Relaxed structures: Sr3SnO

A uniaxial stress strained Sr3SnO along [001]. Positive strain is tensile. The atoms and the rest of the lattice relaxed, so that the only stress is the imposed one.

Sr3SnO (Pm-3m), relaxed in SCAN (VASP):
{"group": "Pm-3m", "cell": {"a": 5.138}, "sites": [["O", "1b", 0.5, 0.5, 0.5], ["Sn", "1a", 0, 0, 0], ["Sr", "3c", 0, 0.5, 0.5]]}

Sr3SnO (Pm-3m), relaxed in HSE12 (our DFT code):
{"group": "Pm-3m", "cell": {"a": 5.139}, "sites": [["O", "1b", 0.5, 0.5, 0.5], ["Sn", "1a", 0, 0, 0], ["Sr", "3c", 0, 0.5, 0.5]]}

Sr3SnO (Pm-3m), -1.6% uniaxial strain along [001], relaxed in r2SCAN (our DFT code):
{"group": "P4/mmm", "cell": {"a": 5.164, "c": 5.064}, "sites": [["O", "1d", 0.5, 0.5, 0.5], ["Sn", "1a", 0, 0, 0], ["Sr", "1c", 0.5, 0.5, 0], ["Sr", "2e", 0, 0.5, 0.5]]}

Sr3SnO (Pm-3m), -1.6% uniaxial strain along [001], relaxed in optPBE-vdW (VASP):
{"group": "P4/mmm", "cell": {"a": 5.19, "c": 5.09}, "sites": [["O", "1d", 0.5, 0.5, 0.5], ["Sn", "1a", 0, 0, 0], ["Sr", "1c", 0.5, 0.5, 0], ["Sr", "2e", 0, 0.5, 0.5]]}

Sr3SnO (Pm-3m), -1.6% uniaxial strain along [001], relaxed in SCAN (VASP):
{"group": "P4/mmm", "cell": {"a": 5.156, "c": 5.056}, "sites": [["O", "1d", 0.5, 0.5, 0.5], ["Sn", "1a", 0, 0, 0], ["Sr", "1c", 0.5, 0.5, 0], ["Sr", "2e", 0, 0.5, 0.5]]}

Sr3SnO (Pm-3m), -0.8% uniaxial strain along [001], relaxed in r2SCAN (our DFT code):
{"group": "P4/mmm", "cell": {"a": 5.156, "c": 5.105}, "sites": [["O", "1d", 0.5, 0.5, 0.5], ["Sn", "1a", 0, 0, 0], ["Sr", "1c", 0.5, 0.5, 0], ["Sr", "2e", 0, 0.5, 0.5]]}

Sr3SnO (Pm-3m), -0.8% uniaxial strain along [001], relaxed in PBEsol (our DFT code):
{"group": "P4/mmm", "cell": {"a": 5.1, "c": 5.051}, "sites": [["O", "1d", 0.5, 0.5, 0.5], ["Sn", "1a", 0, 0, 0], ["Sr", "1c", 0.5, 0.5, 0], ["Sr", "2e", 0, 0.5, 0.5]]}

Sr3SnO (Pm-3m), -0.8% uniaxial strain along [001], relaxed in AM05 (VASP):
{"group": "P4/mmm", "cell": {"a": 5.129, "c": 5.079}, "sites": [["O", "1d", 0.5, 0.5, 0.5], ["Sn", "1a", 0, 0, 0], ["Sr", "1c", 0.5, 0.5, 0], ["Sr", "2e", 0, 0.5, 0.5]]}

Sr3SnO (Pm-3m), -0.8% uniaxial strain along [001], relaxed in optPBE-vdW (VASP):
{"group": "P4/mmm", "cell": {"a": 5.182, "c": 5.131}, "sites": [["O", "1d", 0.5, 0.5, 0.5], ["Sn", "1a", 0, 0, 0], ["Sr", "1c", 0.5, 0.5, 0], ["Sr", "2e", 0, 0.5, 0.5]]}

Sr3SnO (Pm-3m), -0.8% uniaxial strain along [001], relaxed in SCAN (VASP):
{"group": "P4/mmm", "cell": {"a": 5.148, "c": 5.097}, "sites": [["O", "1d", 0.5, 0.5, 0.5], ["Sn", "1a", 0, 0, 0], ["Sr", "1c", 0.5, 0.5, 0], ["Sr", "2e", 0, 0.5, 0.5]]}

Sr3SnO (Pm-3m), -0.8% uniaxial strain along [001], relaxed in HSE06 (our DFT code):
{"group": "P4/mmm", "cell": {"a": 5.152, "c": 5.105}, "sites": [["O", "1d", 0.5, 0.5, 0.5], ["Sn", "1a", 0, 0, 0], ["Sr", "1c", 0.5, 0.5, 0], ["Sr", "2e", 0, 0.5, 0.5]]}

Sr3SnO (Pm-3m), -0.8% uniaxial strain along [001], relaxed in HSE12 (our DFT code):
{"group": "P4/mmm", "cell": {"a": 5.144, "c": 5.098}, "sites": [["O", "1d", 0.5, 0.5, 0.5], ["Sn", "1a", 0, 0, 0], ["Sr", "1c", 0.5, 0.5, 0], ["Sr", "2e", 0, 0.5, 0.5]]}

Sr3SnO (Pm-3m), -0.8% uniaxial strain along [001], relaxed in PBEsol+D3 (SIESTA):
{"group": "P4/mmm", "cell": {"a": 5.069, "c": 5.02}, "sites": [["O", "1d", 0.5, 0.5, 0.5], ["Sn", "1a", 0, 0, 0], ["Sr", "1c", 0.5, 0.5, 0], ["Sr", "2e", 0, 0.5, 0.5]]}

Sr3SnO (Pm-3m), +0.8% uniaxial strain along [001], relaxed in r2SCAN (our DFT code):
{"group": "P4/mmm", "cell": {"a": 5.138, "c": 5.188}, "sites": [["O", "1d", 0.5, 0.5, 0.5], ["Sn", "1a", 0, 0, 0], ["Sr", "1c", 0.5, 0.5, 0], ["Sr", "2e", 0, 0.5, 0.5]]}

Sr3SnO (Pm-3m), +0.8% uniaxial strain along [001], relaxed in PBEsol (our DFT code):
{"group": "P4/mmm", "cell": {"a": 5.083, "c": 5.132}, "sites": [["O", "1d", 0.5, 0.5, 0.5], ["Sn", "1a", 0, 0, 0], ["Sr", "1c", 0.5, 0.5, 0], ["Sr", "2e", 0, 0.5, 0.5]]}

Sr3SnO (Pm-3m), +0.8% uniaxial strain along [001], relaxed in AM05 (VASP):
{"group": "P4/mmm", "cell": {"a": 5.112, "c": 5.161}, "sites": [["O", "1d", 0.5, 0.5, 0.5], ["Sn", "1a", 0, 0, 0], ["Sr", "1c", 0.5, 0.5, 0], ["Sr", "2e", 0, 0.5, 0.5]]}

Sr3SnO (Pm-3m), +0.8% uniaxial strain along [001], relaxed in optPBE-vdW (VASP):
{"group": "P4/mmm", "cell": {"a": 5.164, "c": 5.214}, "sites": [["O", "1d", 0.5, 0.5, 0.5], ["Sn", "1a", 0, 0, 0], ["Sr", "1c", 0.5, 0.5, 0], ["Sr", "2e", 0, 0.5, 0.5]]}

Sr3SnO (Pm-3m), +0.8% uniaxial strain along [001], relaxed in SCAN (VASP):
{"group": "P4/mmm", "cell": {"a": 5.13, "c": 5.179}, "sites": [["O", "1d", 0.5, 0.5, 0.5], ["Sn", "1a", 0, 0, 0], ["Sr", "1c", 0.5, 0.5, 0], ["Sr", "2e", 0, 0.5, 0.5]]}

Sr3SnO (Pm-3m), +0.8% uniaxial strain along [001], relaxed in HSE06 (our DFT code):
{"group": "P4/mmm", "cell": {"a": 5.14, "c": 5.187}, "sites": [["O", "1d", 0.5, 0.5, 0.5], ["Sn", "1a", 0, 0, 0], ["Sr", "1c", 0.5, 0.5, 0], ["Sr", "2e", 0, 0.5, 0.5]]}

Sr3SnO (Pm-3m), +0.8% uniaxial strain along [001], relaxed in HSE12 (our DFT code):
{"group": "P4/mmm", "cell": {"a": 5.133, "c": 5.18}, "sites": [["O", "1d", 0.5, 0.5, 0.5], ["Sn", "1a", 0, 0, 0], ["Sr", "1c", 0.5, 0.5, 0], ["Sr", "2e", 0, 0.5, 0.5]]}

Sr3SnO (Pm-3m), +0.8% uniaxial strain along [001], relaxed in PBEsol+D3 (SIESTA):
{"group": "P4/mmm", "cell": {"a": 5.053, "c": 5.101}, "sites": [["O", "1d", 0.5, 0.5, 0.5], ["Sn", "1a", 0, 0, 0], ["Sr", "1c", 0.5, 0.5, 0], ["Sr", "2e", 0, 0.5, 0.5]]}

Sr3SnO (Pm-3m), +1.6% uniaxial strain along [001], relaxed in r2SCAN (our DFT code):
{"group": "P4/mmm", "cell": {"a": 5.129, "c": 5.229}, "sites": [["O", "1d", 0.5, 0.5, 0.5], ["Sn", "1a", 0, 0, 0], ["Sr", "1c", 0.5, 0.5, 0], ["Sr", "2e", 0, 0.5, 0.5]]}

Sr3SnO (Pm-3m), +1.6% uniaxial strain along [001], relaxed in PBEsol (our DFT code):
{"group": "P4/mmm", "cell": {"a": 5.075, "c": 5.173}, "sites": [["O", "1d", 0.5, 0.5, 0.5], ["Sn", "1a", 0, 0, 0], ["Sr", "1c", 0.5, 0.5, 0], ["Sr", "2e", 0, 0.5, 0.5]]}

Sr3SnO (Pm-3m), +1.6% uniaxial strain along [001], relaxed in AM05 (VASP):
{"group": "P4/mmm", "cell": {"a": 5.104, "c": 5.202}, "sites": [["O", "1d", 0.5, 0.5, 0.5], ["Sn", "1a", 0, 0, 0], ["Sr", "1c", 0.5, 0.5, 0], ["Sr", "2e", 0, 0.5, 0.5]]}

Sr3SnO (Pm-3m), +1.6% uniaxial strain along [001], relaxed in optPBE-vdW (VASP):
{"group": "P4/mmm", "cell": {"a": 5.156, "c": 5.255}, "sites": [["O", "1d", 0.5, 0.5, 0.5], ["Sn", "1a", 0, 0, 0], ["Sr", "1c", 0.5, 0.5, 0], ["Sr", "2e", 0, 0.5, 0.5]]}

Sr3SnO (Pm-3m), +1.6% uniaxial strain along [001], relaxed in SCAN (VASP):
{"group": "P4/mmm", "cell": {"a": 5.123, "c": 5.22}, "sites": [["O", "1d", 0.5, 0.5, 0.5], ["Sn", "1a", 0, 0, 0], ["Sr", "1c", 0.5, 0.5, 0], ["Sr", "2e", 0, 0.5, 0.5]]}

Sr3SnO (Pm-3m), +1.6% uniaxial strain along [001], relaxed in HSE06 (our DFT code):
{"group": "P4/mmm", "cell": {"a": 5.136, "c": 5.228}, "sites": [["O", "1d", 0.5, 0.5, 0.5], ["Sn", "1a", 0, 0, 0], ["Sr", "1c", 0.5, 0.5, 0], ["Sr", "2e", 0, 0.5, 0.5]]}

Sr3SnO (Pm-3m), +1.6% uniaxial strain along [001], relaxed in HSE12 (our DFT code):
{"group": "P4/mmm", "cell": {"a": 5.13, "c": 5.221}, "sites": [["O", "1d", 0.5, 0.5, 0.5], ["Sn", "1a", 0, 0, 0], ["Sr", "1c", 0.5, 0.5, 0], ["Sr", "2e", 0, 0.5, 0.5]]}

Sr3SnO (Pm-3m), +1.6% uniaxial strain along [001], relaxed in PBEsol+D3 (SIESTA):
{"group": "P4/mmm", "cell": {"a": 5.046, "c": 5.142}, "sites": [["O", "1d", 0.5, 0.5, 0.5], ["Sn", "1a", 0, 0, 0], ["Sr", "1c", 0.5, 0.5, 0], ["Sr", "2e", 0, 0.5, 0.5]]}

Sr3SnO (Pm-3m), +1.6% uniaxial strain along [001], other dimensions held, relaxed in r2SCAN (our DFT code):
{"group": "P4/mmm", "cell": {"a": 5.147, "c": 5.229}, "sites": [["O", "1d", 0.5, 0.5, 0.5], ["Sn", "1a", 0, 0, 0], ["Sr", "1c", 0.5, 0.5, 0], ["Sr", "2e", 0, 0.5, 0.5]]}

Sr3SnO (Pm-3m), +1.6% uniaxial strain along [001], other dimensions held, relaxed in PBEsol (our DFT code):
{"group": "P4/mmm", "cell": {"a": 5.091, "c": 5.173}, "sites": [["O", "1d", 0.5, 0.5, 0.5], ["Sn", "1a", 0, 0, 0], ["Sr", "1c", 0.5, 0.5, 0], ["Sr", "2e", 0, 0.5, 0.5]]}

Sr3SnO (Pm-3m), +1.6% uniaxial strain along [001], other dimensions held, relaxed in AM05 (VASP):
{"group": "P4/mmm", "cell": {"a": 5.12, "c": 5.202}, "sites": [["O", "1d", 0.5, 0.5, 0.5], ["Sn", "1a", 0, 0, 0], ["Sr", "1c", 0.5, 0.5, 0], ["Sr", "2e", 0, 0.5, 0.5]]}

Sr3SnO (Pm-3m), +1.6% uniaxial strain along [001], other dimensions held, relaxed in optPBE-vdW (VASP):
{"group": "P4/mmm", "cell": {"a": 5.173, "c": 5.255}, "sites": [["O", "1d", 0.5, 0.5, 0.5], ["Sn", "1a", 0, 0, 0], ["Sr", "1c", 0.5, 0.5, 0], ["Sr", "2e", 0, 0.5, 0.5]]}

Sr3SnO (Pm-3m), +1.6% uniaxial strain along [001], other dimensions held, relaxed in SCAN (VASP):
{"group": "P4/mmm", "cell": {"a": 5.138, "c": 5.22}, "sites": [["O", "1d", 0.5, 0.5, 0.5], ["Sn", "1a", 0, 0, 0], ["Sr", "1c", 0.5, 0.5, 0], ["Sr", "2e", 0, 0.5, 0.5]]}

Sr3SnO (Pm-3m), +1.6% uniaxial strain along [001], other dimensions held, relaxed in HSE06 (our DFT code):
{"group": "P4/mmm", "cell": {"a": 5.146, "c": 5.228}, "sites": [["O", "1d", 0.5, 0.5, 0.5], ["Sn", "1a", 0, 0, 0], ["Sr", "1c", 0.5, 0.5, 0], ["Sr", "2e", 0, 0.5, 0.5]]}

Sr3SnO (Pm-3m), +1.6% uniaxial strain along [001], other dimensions held, relaxed in HSE12 (our DFT code):
{"group": "P4/mmm", "cell": {"a": 5.139, "c": 5.221}, "sites": [["O", "1d", 0.5, 0.5, 0.5], ["Sn", "1a", 0, 0, 0], ["Sr", "1c", 0.5, 0.5, 0], ["Sr", "2e", 0, 0.5, 0.5]]}

Sr3SnO (Pm-3m), +1.6% uniaxial strain along [001], other dimensions held, relaxed in PBEsol+D3 (SIESTA):
{"group": "P4/mmm", "cell": {"a": 5.061, "c": 5.142}, "sites": [["O", "1d", 0.5, 0.5, 0.5], ["Sn", "1a", 0, 0, 0], ["Sr", "1c", 0.5, 0.5, 0], ["Sr", "2e", 0, 0.5, 0.5]]}
